Relaxed structures: Nb2IrAl3

The outermost plane of Al on both faces of a (10-10) film of Nb2IrAl3 was replaced by Co, Cu or Ga. The film has 24 atoms in its cell. They relaxed, at the in-plane lattice that an earlier step gave it.

A (10-10) film of Nb2IrAl3, about 9 Å thick (on the ordered crystal's own axes), relaxed in PBEsol:
24
Lattice="5.1605 0 0 0 7.9422 0 0 0 20.5006" pbc="T T F"
Al 2.58 1.986 6.433
Nb 0 0.578 6.906
Nb 0 3.393 6.906
Al 1.225 5.957 7.149
Al 3.936 5.957 7.149
Ir 2.58 3.991 7.899
Ir 2.58 7.922 7.899
Al 1.296 1.986 8.86
Al 3.865 1.986 8.86
Al 2.58 5.957 9.448
Nb 0 4.499 9.551
Nb 0 7.414 9.551
Nb 2.58 0.528 10.95
Nb 2.58 3.443 10.95
Al 0 1.986 11.052
Al 1.285 5.957 11.641
Al 3.876 5.957 11.641
Ir 0 0.02 12.602
Ir 0 3.951 12.602
Al 1.355 1.986 13.351
Al 3.805 1.986 13.351
Nb 2.58 4.549 13.595
Nb 2.58 7.364 13.595
Al 0 5.957 14.068

A (10-10) film of Nb2IrAl3, about 9 Å thick (on the ordered crystal's own axes), relaxed in r2SCAN:
24
Lattice="5.1605 0 0 0 7.9422 0 0 0 20.5006" pbc="T T F"
Al 2.58 1.986 6.423
Nb 0 0.578 6.863
Nb 0 3.393 6.863
Al 1.226 5.957 7.148
Al 3.934 5.957 7.148
Ir 2.58 3.991 7.877
Ir 2.58 7.922 7.877
Al 1.295 1.986 8.845
Al 3.866 1.986 8.845
Al 2.58 5.957 9.446
Nb 0 4.498 9.553
Nb 0 7.415 9.553
Nb 2.58 0.527 10.947
Nb 2.58 3.444 10.947
Al 0 1.986 11.054
Al 1.285 5.957 11.655
Al 3.875 5.957 11.655
Ir 0 0.02 12.624
Ir 0 3.951 12.624
Al 1.354 1.986 13.353
Al 3.806 1.986 13.353
Nb 2.58 4.549 13.638
Nb 2.58 7.364 13.638
Al 0 5.957 14.078

A (10-10) film of Nb2IrAl3, about 9 Å thick (on the ordered crystal's own axes), with Co for the outermost Al, spin-polarized, relaxed in PBEsol:
24
Lattice="5.1605 0 0 0 7.9422 0 0 0 20.6357" pbc="T T F"
Co 2.58 1.986 6.643
Nb 0 0.587 6.959
Nb 0 3.385 6.959
Al 1.236 5.957 7.238
Al 3.924 5.957 7.238
Ir 2.58 3.987 7.987
Ir 2.58 7.926 7.987
Al 1.295 1.986 8.909
Al 3.866 1.986 8.909
Al 2.58 5.957 9.523
Nb 0 4.514 9.61
Nb 0 7.399 9.61
Nb 2.58 0.543 11.026
Nb 2.58 3.428 11.026
Al 0 1.986 11.113
Al 1.286 5.957 11.727
Al 3.875 5.957 11.727
Ir 0 0.016 12.649
Ir 0 3.955 12.649
Al 1.344 1.986 13.398
Al 3.817 1.986 13.398
Nb 2.58 4.558 13.677
Nb 2.58 7.356 13.677
Co 0 5.957 13.993

A (10-10) film of Nb2IrAl3, about 9 Å thick (on the ordered crystal's own axes), with Cu for the outermost Al, relaxed in PBEsol:
24
Lattice="5.1605 0 0 0 7.9422 0 0 0 20.6357" pbc="T T F"
Cu 2.58 1.986 6.515
Nb 0 0.562 7.002
Nb 0 3.409 7.002
Al 1.234 5.957 7.211
Al 3.927 5.957 7.211
Ir 2.58 3.993 7.967
Ir 2.58 7.92 7.967
Al 1.295 1.986 8.929
Al 3.866 1.986 8.929
Al 2.58 5.957 9.503
Nb 0 4.507 9.598
Nb 0 7.406 9.598
Nb 2.58 0.536 11.038
Nb 2.58 3.435 11.038
Al 0 1.986 11.133
Al 1.285 5.957 11.706
Al 3.875 5.957 11.706
Ir 0 0.022 12.668
Ir 0 3.949 12.668
Al 1.347 1.986 13.424
Al 3.814 1.986 13.424
Nb 2.58 4.533 13.633
Nb 2.58 7.38 13.633
Cu 0 5.957 14.12

A (10-10) film of Nb2IrAl3, about 9 Å thick (on the ordered crystal's own axes), with Cu for the outermost Al, relaxed in r2SCAN:
24
Lattice="5.1605 0 0 0 7.9422 0 0 0 20.6357" pbc="T T F"
Cu 2.58 1.986 6.483
Nb 0 0.564 6.963
Nb 0 3.407 6.963
Al 1.236 5.957 7.21
Al 3.925 5.957 7.21
Ir 2.58 3.99 7.941
Ir 2.58 7.923 7.941
Al 1.293 1.986 8.92
Al 3.868 1.986 8.92
Al 2.58 5.957 9.495
Nb 0 4.508 9.598
Nb 0 7.406 9.598
Nb 2.58 0.537 11.038
Nb 2.58 3.434 11.038
Al 0 1.986 11.14
Al 1.288 5.957 11.716
Al 3.873 5.957 11.716
Ir 0 0.019 12.695
Ir 0 3.952 12.695
Al 1.345 1.986 13.426
Al 3.816 1.986 13.426
Nb 2.58 4.535 13.672
Nb 2.58 7.379 13.672
Cu 0 5.957 14.153

A (10-10) film of Nb2IrAl3, about 9 Å thick (on the ordered crystal's own axes), with Ga for the outermost Al, relaxed in PBEsol:
24
Lattice="5.1605 0 0 0 7.9422 0 0 0 20.6357" pbc="T T F"
Ga 2.58 1.986 6.459
Nb 0 0.578 6.974
Nb 0 3.393 6.974
Al 1.224 5.957 7.226
Al 3.937 5.957 7.226
Ir 2.58 3.994 7.97
Ir 2.58 7.92 7.97
Al 1.295 1.986 8.929
Al 3.865 1.986 8.929
Al 2.58 5.957 9.514
Nb 0 4.5 9.619
Nb 0 7.414 9.619
Nb 2.58 0.528 11.017
Nb 2.58 3.443 11.017
Al 0 1.986 11.122
Al 1.285 5.957 11.707
Al 3.876 5.957 11.707
Ir 0 0.023 12.665
Ir 0 3.949 12.665
Al 1.357 1.986 13.41
Al 3.804 1.986 13.41
Nb 2.58 4.55 13.662
Nb 2.58 7.364 13.662
Ga 0 5.957 14.177

A (10-10) film of Nb2IrAl3, about 9 Å thick (on the ordered crystal's own axes), with Ga for the outermost Al, relaxed in r2SCAN:
24
Lattice="5.1605 0 0 0 7.9422 0 0 0 20.6357" pbc="T T F"
Ga 2.58 1.986 6.438
Nb 0 0.576 6.934
Nb 0 3.395 6.934
Al 1.225 5.957 7.225
Al 3.936 5.957 7.225
Ir 2.58 3.995 7.95
Ir 2.58 7.919 7.95
Al 1.294 1.986 8.915
Al 3.866 1.986 8.915
Al 2.58 5.957 9.512
Nb 0 4.498 9.621
Nb 0 7.416 9.621
Nb 2.58 0.526 11.014
Nb 2.58 3.445 11.014
Al 0 1.986 11.124
Al 1.286 5.957 11.721
Al 3.875 5.957 11.721
Ir 0 0.024 12.686
Ir 0 3.948 12.686
Al 1.355 1.986 13.41
Al 3.805 1.986 13.41
Nb 2.58 4.548 13.702
Nb 2.58 7.366 13.702
Ga 0 5.957 14.198
